Tetragonal Fe2NiSi from first principles

Fe2NiSi was built from Mn2NiGe (P4/mmm) by replacing Mn by Fe, then replacing Ge by Si.

Structure relaxed by r2SCAN in the program VASP. Relaxed separately: PBEsol (VASP), the machine-learned potential PET-OMat-S and MS1 (VASP).

Computing times, on virtual CPUs of a shared Intel Xeon server
Method | k-points | One run
r2SCAN (VASP) | 10×10×10 | not given
PBEsol (VASP) | 10×10×10 | not given
r2SCAN+SOC (VASP) | 10×10×10 | not given
MS1 (VASP) | 10×10×10 | not given
RPA@PBEsol (VASP) | n/a | not given
PET-OMat-S | n/a | under 1 s on 1 CPU
PBEsol+DMFT (w2dynamics) | 18×18×16 | 7.5 min on 8 CPUs
One run is the wall time to compute the 4-atom cell from scratch, at fixed geometry with those k-points, plus any analysis of its bands, orbitals and charges, which differs between methods. The RPA's time for a cell covers about twenty starts of its program, on the primitive cell and several k-meshes, which count as one run. DMFT's k-points and times are for primitive cells, which can have fewer atoms, and one run covers its bands and all the iterations of its loop.

r2SCAN tends to overstate a metal's moments. The Fermi velocity is from interpolated bands, which at times puts it 10 to 20% too low. MS1 is a meta-GGA “made simple”, with one fitted parameter. The density of states is a broadened average over interpolated bands, and can be 20% or more from the value at the Fermi level itself. Bulk Fe2NiSi was computed with parallel spins. At its relaxed geometry under PBEsol, the lower of two antiparallel starts ends about 25 meV per magnetic atom higher, and no other order was tried. That test may not hold for r2SCAN, which finds much larger moments.

Tetragonal, P4/mmm (No. 123), with a = 3.443 Å, c = 3.784 Å
Fe 2e (0, 1/2, 1/2)
Ni 1a (0, 0, 0)
Si 1c (1/2, 1/2, 0)

Property | r2SCAN | PBEsol | PET-OMat-S | MS1
Formation energy (eV/atom) | −0.270 | −0.366 | −0.305 | −0.302
Spin moment per atom (μB) | 1.29 | 1.03 | n/a | 1.08
Volume per atom (Å³) | 11.21 | 10.75 | 11.16 | 10.97
Bulk modulus (GPa) | n/a | 225 | n/a | n/a
Density of states at E_F (states/eV per atom) | 0.53 | 0.66 | n/a | 0.48
Shear modulus (GPa) | n/a | 61 | n/a | n/a
Highest phonon at Γ (cm⁻¹) | n/a | 363 | 343 | n/a
Mean Fermi velocity (10⁵ m/s) | 3.8 | 2.5 | n/a | 3.0

It has no band gap in r2SCAN, and the states at the Fermi level are mainly Fe d and Ni d. Dynamical mean-field theory (PBEsol+DMFT in w2dynamics; U = 6.6 eV and J = 0.82 eV on Fe d; U = 8.5 eV and J = 0.93 eV on Ni d) describes the paramagnet at 600 K. Such results depend on U and J. The paramagnet is a bad metal, in which d electrons of Fe scatter too strongly to form quasiparticles, so it has no mass enhancement. It has unscreened d moments of up to 1.7 μB.

A sample of this composition has been made, with a cell that fits F-43m (Zhang et al., 2013).

At 0 K, r2SCAN finds almost no stiffness against one strain, though PBEsol finds no imaginary vibration at the zone centre. The RPA's numerical error is about 5 meV per atom in a crystal with a clear gap and 15 in one without (40 in a magnetic metal), or at times three times that, so it doesn't resolve smaller differences. Its formation energies count from magnetic elements whose own energies can be 0.1 to 0.2 eV per atom off. In RPA@PBEsol (VASP), at the r2SCAN geometry and so with some strain energy, this crystal's formation energy from the elements is −0.262 eV/atom.